Tetragonal HfFeNi6 from first principles

HfFeNi6 was built from HfFePt6 (P4/mmm) by replacing Pt by Ni.

The geometry is from PBEsol (VASP, 450 eV cutoff) under symmetry constraints. Values from the machine-learned potential PET-OMat-S follow a separate relaxation.

Computing times, on virtual CPUs of a shared Intel Xeon server
Method | k-points | One run
PBEsol (VASP) | 7×7×9 | not given
revTPSS (VASP) | 7×7×9 | not given
PET-OMat-S | n/a | under 1 s on 1 CPU
PBEsol+DMFT (w2dynamics) | 10×8×8 | 18 min on 8 CPUs
One run is the wall time to compute the 8-atom cell from scratch, at fixed geometry with those k-points, plus any analysis of its bands, orbitals and charges, which differs between methods. DMFT's k-points and times are for primitive cells, which can have fewer atoms, and one run covers its bands and all the iterations of its loop.

The anisotropy is the energy with the spins across an axis, as a mean over such directions, less that with them along it. Here that axis is the crystal's main axis of symmetry. It is the spin-orbit part alone, with no dipolar or shape energy, for a perfectly ordered crystal at 0 K, from the magnetic force theorem on a finer k-mesh than the one listed (in the first method, 13×13×18). In tests on 17 metals, PBEsol gave the measured sign for 16, but came within a factor of two for only 10. Bulk HfFeNi6 was computed with parallel spins. At its relaxed geometry under PBEsol, one antiparallel start ends about 90 meV per magnetic atom higher, and no other order was tried.

Tetragonal, P4/mmm (No. 123), with a = 5.096 Å, c = 3.551 Å
Fe 1c (1/2, 1/2, 0)
Hf 1a (0, 0, 0)
Ni 2f (0, 1/2, 0), 4k (0.261, 0.261, 1/2)

At 0 K, PET-OMat-S finds no imaginary vibration in a supercell of 64 atoms.

Property | PBEsol | PET-OMat-S
Formation energy (eV/atom) | −0.271 | −0.257
Spin moment per atom (μB) | 0.58 | n/a
Volume per atom (Å³) | 11.53 | 11.96
Magnetocrystalline anisotropy (positive for an easy axis), in meV/atom | −0.001 | n/a
Magnetocrystalline anisotropy per volume (positive for an easy axis), in MJ/m³ | −0.02 | n/a

It has no band gap in PBEsol, and the states at the Fermi level are mainly Ni d. Dynamical mean-field theory (PBEsol+DMFT in w2dynamics; U = 6.6 eV and J = 0.82 eV on Fe d; U = 8.5 eV and J = 0.93 eV on Ni d) describes the paramagnet at 600 K. Such results depend on U and J. The paramagnet is a bad metal, in which d electrons of Fe scatter too strongly to form quasiparticles, so it has no mass enhancement. It has unscreened d moments of up to 2.7 μB.